Relaxed structures: ZrTiSn2

Biaxial strain was applied to ZrTiSn2 in the (010) plane. Positive strain is tensile. Indices refer to the conventional cell of the ordered crystal (Pmn21). The atoms and the rest of the lattice relaxed, so that the only stress is the imposed one.

ZrTiSn2 (Pmn21), relaxed in LDA (VASP):
{"group": "Pmn2_1", "cell": {"a": 4.199, "b": 7.117, "c": 5.527}, "sites": [["Sn", "2a", 0, 0.1882, 0.1748], ["Sn", "2a", 0, 0.7163, 0.3267], ["Ti", "2a", 0, 0.0674, 0.6458], ["Zr", "2a", 0, 0.5643, 0.8527]]}

ZrTiSn2 (Pmn21), -0.75% biaxial strain in the (010) plane, relaxed in r2SCAN (our DFT code):
{"group": "Pmn2_1", "cell": {"a": 4.206, "b": 7.34, "c": 5.57}, "sites": [["Sn", "2a", 0, 0.1897, 0.1751], ["Sn", "2a", 0, 0.7171, 0.3261], ["Ti", "2a", 0, 0.0649, 0.6456], ["Zr", "2a", 0, 0.5616, 0.8532]]}

ZrTiSn2 (Pmn21), -0.75% biaxial strain in the (010) plane, relaxed in PBEsol (our DFT code):
{"group": "Pmn2_1", "cell": {"a": 4.197, "b": 7.223, "c": 5.522}, "sites": [["Sn", "2a", 0, 0.1904, 0.1751], ["Sn", "2a", 0, 0.7175, 0.3262], ["Ti", "2a", 0, 0.0651, 0.6462], ["Zr", "2a", 0, 0.562, 0.8526]]}

ZrTiSn2 (Pmn21), -0.75% biaxial strain in the (010) plane, relaxed in LDA (CP2K):
{"group": "Pmn2_1", "cell": {"a": 4.117, "b": 7.206, "c": 5.48}, "sites": [["Sn", "2a", 0, 0.1885, 0.1746], ["Sn", "2a", 0, 0.716, 0.3269], ["Ti", "2a", 0, 0.0665, 0.6442], ["Zr", "2a", 0, 0.5636, 0.8543]]}

ZrTiSn2 (Pmn21), -1.5% biaxial strain in the (010) plane, relaxed in r2SCAN (our DFT code):
{"group": "Pmn2_1", "cell": {"a": 4.174, "b": 7.416, "c": 5.528}, "sites": [["Sn", "2a", 0, 0.1915, 0.177], ["Sn", "2a", 0, 0.719, 0.324], ["Ti", "2a", 0, 0.0619, 0.6466], ["Zr", "2a", 0, 0.5585, 0.8523]]}

ZrTiSn2 (Pmn21), -1.5% biaxial strain in the (010) plane, relaxed in PBEsol (our DFT code):
{"group": "Pmn2_1", "cell": {"a": 4.166, "b": 7.3, "c": 5.48}, "sites": [["Sn", "2a", 0, 0.1924, 0.1772], ["Sn", "2a", 0, 0.7195, 0.3239], ["Ti", "2a", 0, 0.0618, 0.6473], ["Zr", "2a", 0, 0.5587, 0.8516]]}

ZrTiSn2 (Pmn21), -1.5% biaxial strain in the (010) plane, relaxed in LDA (CP2K):
{"group": "Pmn2_1", "cell": {"a": 4.086, "b": 7.278, "c": 5.439}, "sites": [["Sn", "2a", 0, 0.1904, 0.1765], ["Sn", "2a", 0, 0.7179, 0.3248], ["Ti", "2a", 0, 0.0636, 0.6452], ["Zr", "2a", 0, 0.5605, 0.8535]]}

ZrTiSn2 (Pmn21), -2.25% biaxial strain in the (010) plane, relaxed in r2SCAN (our DFT code):
{"group": "Pmn2_1", "cell": {"a": 4.142, "b": 7.496, "c": 5.486}, "sites": [["Sn", "2a", 0, 0.1936, 0.1792], ["Sn", "2a", 0, 0.721, 0.3217], ["Ti", "2a", 0, 0.0587, 0.6478], ["Zr", "2a", 0, 0.5552, 0.8514]]}

ZrTiSn2 (Pmn21), -2.25% biaxial strain in the (010) plane, relaxed in PBEsol (our DFT code):
{"group": "Pmn2_1", "cell": {"a": 4.134, "b": 7.383, "c": 5.439}, "sites": [["Sn", "2a", 0, 0.1947, 0.1796], ["Sn", "2a", 0, 0.7218, 0.3212], ["Ti", "2a", 0, 0.0582, 0.6486], ["Zr", "2a", 0, 0.5551, 0.8505]]}

ZrTiSn2 (Pmn21), -2.25% biaxial strain in the (010) plane, relaxed in LDA (VASP):
{"group": "Pmn2_1", "cell": {"a": 4.104, "b": 7.347, "c": 5.404}, "sites": [["Sn", "2a", 0, 0.1945, 0.1814], ["Sn", "2a", 0, 0.7226, 0.3197], ["Ti", "2a", 0, 0.0574, 0.6492], ["Zr", "2a", 0, 0.5544, 0.8498]]}

ZrTiSn2 (Pmn21), -2.25% biaxial strain in the (010) plane, other dimensions held, relaxed in r2SCAN (our DFT code):
{"group": "Pmn2_1", "cell": {"a": 4.142, "b": 7.268, "c": 5.486}, "sites": [["Sn", "2a", 0, 0.1907, 0.1756], ["Sn", "2a", 0, 0.7188, 0.3256], ["Ti", "2a", 0, 0.0638, 0.6456], ["Zr", "2a", 0, 0.5605, 0.8532]]}

ZrTiSn2 (Pmn21), -2.25% biaxial strain in the (010) plane, other dimensions held, relaxed in PBEsol (our DFT code):
{"group": "Pmn2_1", "cell": {"a": 4.134, "b": 7.15, "c": 5.439}, "sites": [["Sn", "2a", 0, 0.1912, 0.1757], ["Sn", "2a", 0, 0.719, 0.3255], ["Ti", "2a", 0, 0.064, 0.6463], ["Zr", "2a", 0, 0.5608, 0.8525]]}

ZrTiSn2 (Pmn21), -2.25% biaxial strain in the (010) plane, other dimensions held, relaxed in LDA (CP2K):
{"group": "Pmn2_1", "cell": {"a": 4.055, "b": 7.136, "c": 5.397}, "sites": [["Sn", "2a", 0, 0.1895, 0.175], ["Sn", "2a", 0, 0.7178, 0.3264], ["Ti", "2a", 0, 0.0654, 0.6441], ["Zr", "2a", 0, 0.5623, 0.8544]]}
